MgNiHfO4 (P4122)

The starting structure is that of Mg2TiO4 (P4122), with the Mg on one of its sites replaced by Ni, and Ti replaced by Hf.

VASP relaxed the atoms and the lattice in PBE+U, with PBE PAW potentials (O, Mg, Ni_pv, Hf_pv), a 520 eV cutoff, Gaussian smearing of 0.05 eV, U = 6.2 eV on Ni d and 4×4×3 k-points along the computed cell's own vectors. r2SCAN was run once at that geometry, with no U, from the same starting spins. The spins are collinear and spin–orbit coupling is left out, so no moment has an orbital part. An atom's moment is the part within a sphere round it, so the atoms' moments needn't add up to the cell's. In a test, such moments on V to Ni lay typically 0.2 to 0.4 μB from measured ordered moments. In a test, a search of spin orders like the one below ended with antiparallel spins for three in four known antiferromagnets, and with parallel ones for seven in eight ferromagnets.

Computing times, on virtual CPUs of a shared Intel Xeon server
Method | k-points | Work | Runs | Total CPU time
PBE+U (VASP) | 4×4×3 | 1 cell of 28 atoms, relaxed | 4 | 2.1 h
r2SCAN (VASP) | 4×4×3 | 1 cell of 28 atoms, fixed geometry | 1 | 45 min
A total includes any relaxation, mostly from another method's geometry, and further runs for band edges, spin states, other properties or references, whose cells and meshes can differ.

The PBE+U formation energy is against the pure elements, each relaxed by the same method but with no U on Ni. It includes the fitted corrections of Wang et al. (2021) that the Materials Project uses: −0.687 eV for each O and −2.541 eV for each Ni. In a test on known compounds, such values lay typically 0.05 eV per atom from measured enthalpies, and over 0.18 in one case of ten. It doesn't show whether the crystal is stable against other compounds.

The crystal is tetragonal, P4122 (No. 91), with a = 6.162 Å, c = 8.700 Å. These and the sites are of the conventional cell, and the computed one has 28 atoms.

Element | Site | Position | Spin moment in PBE+U (μB) | Spin moment in r2SCAN (μB)
O | 8d | 0.7477, 0.0107, 0.0076 | 0.06 | 0.10
O | 8d | 0.5186, 0.2570, 0.2395 | 0.03 | 0.05
Mg | 4c | 0.2515, 0.2515, 0.3750 | 0.00 | 0.00
Ni | 4a | 0, 0.2369, 0 | 1.78 | 1.66
Hf | 4b | 1/2, 0.2281, 0 | 0.00 | 0.00

Net spin moment of the 28-atom cell: PBE+U gives 8.00 μB, r2SCAN gives 8.00 μB
Formation energy: PBE+U gives −2.935 eV/atom
Volume: PBE+U gives 11.80 Å³ per atom

In PBE+U the state given has parallel spins, and a gap at the computed k-points. Its spins started with sizes of 3 μB on Ni. The crystal was first relaxed from a start with parallel spins, and two other patterns of signs were then tried at that geometry. The first state is the one given. The nearest other had antiparallel spins that don't cancel, with a net moment of 4.00 μB for this cell, and lay 1 meV per atom of Ni above it. So small a difference leaves the true order open. The relaxation kept the symmetry of the atoms and their starting spins. Any distortions of under 0.02 Å were then averaged out.